Relaxed structures: Hf2NiGe2

Films of Hf2NiGe2 were cut with (001) or (010) faces. Each has the bulk's composition, and bare surfaces. Indices refer to the conventional cell of the ordered crystal (C2/m). The in-plane lattice was held at the bulk's, and all atoms relaxed.

The (001) surface of Hf2NiGe2 (C2/m), 8.5 Å film, relaxed in r2SCAN:
10
Lattice="5.2681 -0.0003 0 -1.4585 3.639 0 0 0 19.6774" pbc="T T F"
Ge 1.814 0.727 6.389
Hf 2.901 3.275 6.651
Hf 0.389 2.268 8.306
Ni 3.049 1.222 8.442
Ge 3.147 3.373 9.344
Ge 1.574 0.631 10.333
Ni 1.672 2.782 11.235
Hf 4.332 1.736 11.371
Hf 1.819 0.729 13.026
Ge 2.906 3.277 13.288

The (001) surface of Hf2NiGe2 (C2/m), 8.5 Å film, relaxed in PBEsol:
10
Lattice="5.2407 -0.0009 0 -1.4514 3.6211 0 0 0 19.6774" pbc="T T F"
Ge 1.801 0.722 6.403
Hf 2.9 3.264 6.667
Hf 0.382 2.254 8.312
Ni 3.028 1.214 8.446
Ge 3.125 3.354 9.353
Ge 1.57 0.629 10.324
Ni 1.667 2.77 11.232
Hf 4.314 1.729 11.365
Hf 1.796 0.72 13.011
Ge 2.895 3.262 13.274
